Relaxed structures: ZnSnN2

One point defect at a time was put into ZnSnN2: N vacancy (next to 3 Sn and 2 Zn); Sn interstitial; O interstitial. The perfect cell has 32 atoms. Its lattice was held, and the atoms relaxed.

A neutral N vacancy (next to 3 Sn and 2 Zn) in ZnSnN2 (P-6m2), 32-atom cell, relaxed in PBE (VASP):
{"group": "P-6m2", "cell": {"a": 7.351, "c": 9.087}, "sites": [["N", "1f", "2/3", "1/3", 0.5], ["N", "2h", "1/3", "2/3", 0.2521], ["N", "3j", 0.1653, 0.3306, 0], ["N", "3k", 0.1659, 0.3319, 0.5], ["N", "6n", 0.3368, 0.1684, 0.2523], ["Sn", "1c", "1/3", "2/3", 0], ["Sn", "1d", "1/3", "2/3", 0.5], ["Sn", "3j", 0.3485, 0.1743, 0], ["Sn", "3k", 0.3328, 0.1664, 0.5], ["Zn", "2i", "2/3", "1/3", 0.2573], ["Zn", "6n", 0.1676, 0.3352, 0.2468]]}

A neutral Sn interstitial in ZnSnN2 (P-6m2), 32-atom cell, relaxed in PBE (VASP):
33
Lattice="7.3506 0 0 -3.6753 6.3658 0 0 0 9.0866" pbc="T T T"
N 1.747 3.288 0.002
Sn 1.867 5.429 0.028
N 3.667 0.17 0.145
Sn -0.007 2.101 0.086
N -3.508 6.341 0.252
Zn 1.794 3.364 2.094
Zn -1.855 3.51 2.065
N 1.878 5.49 2.092
Zn 3.647 0.213 2.197
N 3.687 2.437 2.174
N -0.056 2.513 2.151
Zn -3.468 6.018 2.232
N -1.632 5.415 2.535
Sn -0.195 1.965 4.093
Sn 1.812 5.266 4.148
Sn 3.609 2.397 4.304
N 3.628 6.309 4.435
N 3.898 0.317 4.52
Sn -1.582 5.393 4.607
N -1.82 3.203 4.775
N 1.655 2.295 4.962
Sn 0.754 3.813 6.327
Zn 4.379 0.454 6.531
Zn 3.515 6.252 6.507
Zn 1.916 1.318 6.666
N -1.932 5.657 6.686
Zn 5.473 3.024 6.804
N 3.67 2.198 6.959
N -0.089 1.876 7.11
N 1.899 5.42 7.078
Sn -1.715 5.454 8.751
Sn 3.612 2.314 9.045
N -1.823 3.37 8.951

A neutral O interstitial in ZnSnN2 (P-6m2), 32-atom cell, relaxed in PBE (VASP):
33
Lattice="7.3506 0 0 -3.6753 6.3658 0 0 0 9.0866" pbc="T T T"
Sn 3.718 2.138 0.035
N 0.004 0.038 0.069
N 1.893 3.191 0.097
N -1.411 5.099 1.984
Zn 6.989 0.25 2.228
Zn 3.8 0.032 2.295
N 3.76 2.114 2.302
N 0.036 2.178 2.293
Zn -1.768 3.12 2.295
Zn 1.894 3.191 2.299
N 1.842 5.306 2.293
O -2.409 5.675 2.828
N 3.623 0.001 4.533
N 1.85 3.217 4.501
N -1.83 3.289 4.533
Sn -0.002 2.2 4.581
Sn 3.695 2.151 4.559
Sn 1.805 5.328 4.581
N 7.223 0.114 4.805
Sn -1.93 5.399 4.818
Zn 3.729 0.064 6.844
N 3.679 2.161 6.776
Zn 1.879 3.199 6.826
Zn 5.52 3.166 6.844
Zn 7.24 0.105 6.889
N 0.042 2.212 6.863
N 1.816 5.285 6.863
N -1.848 5.351 6.898
N 3.724 0.056 8.994
N -1.827 3.173 8.994
Sn -1.825 5.338 9.007
Sn 0.035 2.174 9.08
Sn 1.845 5.31 9.08
